Computed properties of Mg4ZnS4Se (R3m)

This crystal was derived from Cd4ZnS4Se (R3m; itself made from CdS by substitution) by replacing Cd by Mg.

Method
The geometry is from r2SCAN (VASP, 450 eV cutoff) under symmetry constraints. Single-point runs followed with the hybrid HSE06 (VASP). Values from PBEsol (VASP) follow a separate relaxation.

Computing times, on virtual CPUs of a shared Intel Xeon server
Method | k-points | One run
r2SCAN (VASP) | 7×7×7 | 4.9 min on 2 CPUs
PBEsol (VASP) | 7×7×7 | 2.2 min on 1 CPU
r2SCAN+rVV10 (VASP) | 7×7×7 | 33 min on 1 CPU
TASK (VASP) | 7×7×7 | 18 min on 1 CPU
HSE06 (VASP) | 4×4×4 | 3.8 min on 12 CPUs
One run is the wall time to compute the 10-atom cell from scratch, at fixed geometry with those k-points, plus any analysis of its bands, orbitals and charges, which differs between methods.

The formation energy's elemental references include the S8 molecule.

Structure
data_Mg4ZnS4Se
_symmetry_space_group_name_H-M 'R3m'
_symmetry_Int_Tables_number 160
_cell_length_a 4.002
_cell_length_b 4.002
_cell_length_c 48.955
_cell_angle_alpha 90
_cell_angle_beta 90
_cell_angle_gamma 120
loop_
_atom_site_label
_atom_site_fract_x
_atom_site_fract_y
_atom_site_fract_z
S1 0 0 0.0495
S2 0 0 0.4494
S3 0 0 0.25
S4 0 0 0.6495
Zn1 0 0 0.2023
Se1 0 0 0.8518
Mg1 0 0 0.9994
Mg2 0 0 0.3993
Mg3 0 0 0.7992
Mg4 0 0 0.5995

Zn has 1 S at 2.34 and 3 Se at 2.46 Å.

Properties
Property | r2SCAN | HSE06 | PBEsol
Band gap (eV) | 2.84 | 3.31 | 2.14
Formation energy (eV/atom) | −1.488 | n/a | −1.259
Volume per atom (Å³) | 22.63 | n/a | 22.53
Harmonic-mean electron mass (m_e) | 0.224 | n/a | 0.195
Harmonic-mean hole mass (m_e) | 0.48 | n/a | 0.43

In r2SCAN the gap is direct; the valence edge is mainly Se p; the conduction edge is mainly Zn s, S s and Se s.

Stability
At 0 K, the machine-learned potential SevenNet-0 finds no imaginary vibration in a supercell of 40 atoms.